Relaxed structures: GdSI

Sheets with different numbers of (001) layers were taken from layered GdSI, stacked as in the bulk. Each sheet stands free in vacuum, and its atoms and in-plane lattice relaxed.

GdSI (Pmmn), spin-polarized, relaxed in rVV10:
{"group": "Pmmn", "origin": 2, "cell": {"a": 4.269, "b": 5.424, "c": 9.039}, "sites": [["Gd", "2a", 0.25, 0.25, 0.8728], ["I", "2b", 0.25, 0.75, 0.3742], ["S", "2b", 0.25, 0.75, 0.9282]]}

A sheet of GdSI (Pmmn), 1 layer, spin-polarized, relaxed in rVV10:
6
Lattice="5.3963 0 0 0 4.2546 0 0 0 19.7654" pbc="T T F"
I 0 2.127 6.462
Gd 0 0 8.708
S 2.698 0 9.252
S 0 2.127 10.513
Gd 2.698 2.127 11.058
I 2.698 0 13.303

A sheet of GdSI (Pmmn), 2 layers, spin-polarized, relaxed in rVV10:
12
Lattice="5.41 0 0 0 4.2617 0 0 0 28.8064" pbc="T T F"
I 0 2.131 6.455
Gd 0 0 8.697
S 2.705 0 9.223
S 0 2.131 10.501
Gd 2.705 2.131 11.022
I 2.705 0 13.258
I 0 2.131 15.549
Gd 0 0 17.785
S 2.705 0 18.305
S 0 2.131 19.584
Gd 2.705 2.131 20.109
I 2.705 0 22.352
